Relaxed structures: PbS

In PbS, every Pb atom was replaced by Ge, Cd or Sn. Each began in the structure of PbS, and the atoms and the lattice relaxed within its symmetry.

GeS (P63mc), relaxed in rev-vdW-DF2 (VASP):
{"group": "P6_3mc", "cell": {"a": 3.591, "c": 7.994}, "sites": [["Ge", "2a", 0, 0, 0.4951], ["S", "2b", "1/3", "2/3", 0.3257]]}

GeS (P63mc), relaxed in r2SCAN+rVV10 (VASP) (doubtful: it relaxed to a cell whose proportions differ from the given one's by over 8%):
{"group": "P6_3mc", "cell": {"a": 3.482, "c": 8.874}, "sites": [["Ge", "2a", 0, 0, 0.4862], ["S", "2b", "1/3", "2/3", 0.3346]]}

CdS (P63/mmc), relaxed in rev-vdW-DF2 (VASP):
{"group": "P6_3/mmc", "cell": {"a": 3.85, "c": 6.455}, "sites": [["Cd", "2a", 0, 0, 0], ["S", "2c", "1/3", "2/3", 0.25]]}

CdS (P63/mmc), relaxed in r2SCAN+rVV10 (VASP):
{"group": "P6_3/mmc", "cell": {"a": 3.83, "c": 6.438}, "sites": [["Cd", "2a", 0, 0, 0], ["S", "2c", "1/3", "2/3", 0.25]]}

CdS (P63/mmc), relaxed in LDA (CP2K):
{"group": "P6_3/mmc", "cell": {"a": 3.798, "c": 6.334}, "sites": [["Cd", "2a", 0, 0, 0], ["S", "2c", "1/3", "2/3", 0.25]]}

SnS (P63mc), unstable to distortion according to a learned potential, relaxed in rev-vdW-DF2 (VASP) (doubtful):
{"group": "P6_3mc", "cell": {"a": 3.908, "c": 7.943}, "sites": [["S", "2b", "1/3", "2/3", 0.3165], ["Sn", "2a", 0, 0, 0.0043]]}

SnS (P63mc), unstable to distortion according to a learned potential, relaxed in r2SCAN+rVV10 (VASP) (doubtful: it relaxed to a cell whose proportions differ from the given one's by over 8%):
{"group": "P6_3mc", "cell": {"a": 3.799, "c": 8.649}, "sites": [["S", "2b", "1/3", "2/3", 0.3259], ["Sn", "2a", 0, 0, 0.4949]]}

SnS (P63mc), unstable to distortion according to a learned potential, relaxed in LDA (CP2K):
{"group": "P6_3mc", "cell": {"a": 3.8, "c": 7.853}, "sites": [["S", "2b", "1/3", "2/3", 0.3155], ["Sn", "2a", 0, 0, 0.0053]]}

SnS (P63mc), held on the lattice of PbS, relaxed in rev-vdW-DF2 (VASP):
{"group": "P6_3mc", "cell": {"a": 4.103, "c": 7.415}, "sites": [["S", "2b", "1/3", "2/3", 0.3144], ["Sn", "2a", 0, 0, 0.0064]]}

SnS (P63mc), held on the lattice of PbS, relaxed in r2SCAN+rVV10 (VASP):
{"group": "P6_3mc", "cell": {"a": 4.088, "c": 7.462}, "sites": [["S", "2b", "1/3", "2/3", 0.3191], ["Sn", "2a", 0, 0, 0.0017]]}

SnS (P63mc), held on the lattice of PbS, relaxed in LDA (CP2K):
{"group": "P6_3mc", "cell": {"a": 3.988, "c": 7.364}, "sites": [["S", "2b", "1/3", "2/3", 0.3137], ["Sn", "2a", 0, 0, 0.0071]]}
